Relaxed structures: NaBiTe2

Shear strain was applied to NaBiTe2 between [110] and [001]. The strain is the decrease of the right angle between them, in hundredths of a radian. Only the atoms relaxed in the strained cells.

NaBiTe2 (I41/amd), unstable to distortion according to a learned potential, relaxed in LDA (CP2K):
{"group": "I4_1/amd", "origin": 2, "cell": {"a": 6.221, "c": 12.739}, "sites": [["Bi", "4b", 0, 0.25, 0.375], ["Na", "4a", 0, 0.25, 0.875], ["Te", "8e", 0, 0.25, 0.1322]]}

NaBiTe2 (I41/amd), +2.25% shear strain between [110] and [001], relaxed in r2SCAN (VASP) (doubtful: the cells may differ in a second way, such as a distortion that only some of them made, so their differences needn't come from the stated change):
{"group": "C2/c", "cell": {"a": 8.929, "b": 8.928, "c": 7.815, "beta": 123.54}, "sites": [["Bi", "4e", 0, 0.4029, 0.25], ["Na", "4e", 0, 0.1284, 0.75], ["Te", "8f", 0.2429, 0.379, 0.7322]]}

NaBiTe2 (I41/amd), +2.25% shear strain between [110] and [001], relaxed in PBEsol (GPAW) (doubtful: the cells may differ in a second way, such as a distortion that only some of them made, so their differences needn't come from the stated change):
{"group": "C2/c", "cell": {"a": 8.833, "b": 8.832, "c": 7.732, "beta": 123.53}, "sites": [["Bi", "4e", 0, 0.3884, 0.25], ["Na", "4e", 0, 0.1276, 0.75], ["Te", "8f", 0.2428, 0.3767, 0.7312]]}

NaBiTe2 (I41/amd), +2.25% shear strain between [110] and [001], relaxed in LDA (CP2K) (doubtful: the cells may differ in a second way, such as a distortion that only some of them made, so their differences needn't come from the stated change):
{"group": "C2/c", "cell": {"a": 8.799, "b": 8.798, "c": 7.659, "beta": 123.76}, "sites": [["Bi", "4e", 0, 0.3928, 0.25], ["Na", "4e", 0, 0.1251, 0.75], ["Te", "8f", 0.2455, 0.3758, 0.7365]]}

NaBiTe2 (I41/amd), +4.5% shear strain between [110] and [001], relaxed in r2SCAN (VASP) (doubtful: the cells may differ in a second way, such as a distortion that only some of them made, so their differences needn't come from the stated change):
{"group": "C2/c", "cell": {"a": 8.93, "b": 8.928, "c": 7.733, "beta": 122.65}, "sites": [["Bi", "4e", 0, 0.4021, 0.25], ["Na", "4e", 0, 0.1275, 0.75], ["Te", "8f", 0.2415, 0.3793, 0.7318]]}

NaBiTe2 (I41/amd), +4.5% shear strain between [110] and [001], relaxed in PBEsol (GPAW) (doubtful: the cells may differ in a second way, such as a distortion that only some of them made, so their differences needn't come from the stated change):
{"group": "C2/c", "cell": {"a": 8.834, "b": 8.832, "c": 7.651, "beta": 122.65}, "sites": [["Bi", "4e", 0, 0.3894, 0.25], ["Na", "4e", 0, 0.126, 0.75], ["Te", "8f", 0.2414, 0.3767, 0.7311]]}

NaBiTe2 (I41/amd), +4.5% shear strain between [110] and [001], relaxed in LDA (CP2K) (doubtful: the cells may differ in a second way, such as a distortion that only some of them made, so their differences needn't come from the stated change):
{"group": "C2/c", "cell": {"a": 8.8, "b": 8.798, "c": 7.578, "beta": 122.88}, "sites": [["Bi", "4e", 0, 0.3906, 0.25], ["Na", "4e", 0, 0.1212, 0.75], ["Te", "8f", 0.2421, 0.3749, 0.7358]]}

NaBiTe2 (I41/amd), +6.75% shear strain between [110] and [001], relaxed in r2SCAN (VASP) (doubtful: the cells may differ in a second way, such as a distortion that only some of them made, so their differences needn't come from the stated change):
{"group": "C2/c", "cell": {"a": 8.933, "b": 8.928, "c": 7.65, "beta": 121.76}, "sites": [["Bi", "4e", 0, 0.4016, 0.25], ["Na", "4e", 0, 0.1252, 0.75], ["Te", "8f", 0.2398, 0.3787, 0.7315]]}

NaBiTe2 (I41/amd), +6.75% shear strain between [110] and [001], relaxed in PBEsol (GPAW) (doubtful: the cells may differ in a second way, such as a distortion that only some of them made, so their differences needn't come from the stated change):
{"group": "C2/c", "cell": {"a": 8.837, "b": 8.832, "c": 7.569, "beta": 121.76}, "sites": [["Bi", "4e", 0, 0.3892, 0.25], ["Na", "4e", 0, 0.1241, 0.75], ["Te", "8f", 0.2399, 0.3764, 0.7309]]}

NaBiTe2 (I41/amd), +6.75% shear strain between [110] and [001], relaxed in LDA (CP2K) (doubtful: the cells may differ in a second way, such as a distortion that only some of them made, so their differences needn't come from the stated change):
{"group": "C2/c", "cell": {"a": 8.803, "b": 8.798, "c": 7.497, "beta": 121.99}, "sites": [["Bi", "4e", 0, 0.3887, 0.25], ["Na", "4e", 0, 0.1306, 0.75], ["Te", "8f", 0.2436, 0.3801, 0.7353]]}
